Orthorhombic PdPtNi2Zn4 from first principles

This crystal was built from PdNiZn2 (Pmmm; itself made from NiZn by substitution) by making a 1 + 1 superlattice of Pd and Pt (001) planes ({100} on the underlying tetragonal axes).

Method
Structure relaxed by PBE in a DFT program. Relaxed separately: the machine-learned potential MACE-MPA-0 and r2SCAN.

Computing times, on virtual CPUs of a shared Intel Xeon (Granite Rapids) server
Method | k-points | One run
PBE | 14×12×4 | 2.5 min on 2 CPUs
r2SCAN | 14×12×4 | 2.8 min on 2 CPUs
MACE-MPA-0 | n/a | under 1 s on 1 CPU
One run is the wall time to compute the 8-atom cell from scratch, at fixed geometry with those k-points, plus any analysis of its bands, orbitals and charges, which differs between methods.

The density of states is a broadened average over interpolated bands, and can be 20% or more from the value at the Fermi level itself. The properties listed below are for a state with no moment on Ni. The k-mesh alone can make changes of about 3% in the density of states, so its trend here is hardly resolved.

Structure
data_PdPtNi2Zn4
_symmetry_space_group_name_H-M 'Pmmm'
_symmetry_Int_Tables_number 47
_cell_length_a 2.824
_cell_length_b 3.369
_cell_length_c 11.224
_cell_angle_alpha 90
_cell_angle_beta 90
_cell_angle_gamma 90
loop_
_atom_site_label
_atom_site_fract_x
_atom_site_fract_y
_atom_site_fract_z
Ni1 0 0 0.2501
Zn1 0.5 0.5 0.1329
Zn2 0.5 0.5 0.3672
Pt1 0 0 0
Pd1 0 0 0.5

Properties
Property | Method and value
Formation energy (eV/atom) | PBE gives −0.390, MACE-MPA-0 gives −0.394, r2SCAN gives −0.416
Volume per atom (Å³) | PBE gives 13.35, MACE-MPA-0 gives 13.39, r2SCAN gives 12.85
Bulk modulus (GPa) | PBE gives 151, MACE-MPA-0 gives 141
Density of states within 0.4 eV of E_F (states/eV per atom) | PBE gives 0.31, r2SCAN gives 0.28
Shear modulus (GPa) | PBE gives 59, MACE-MPA-0 gives 46

It has no band gap in PBE.

Stability
At 0 K, PBE finds no imaginary vibration at the zone centre.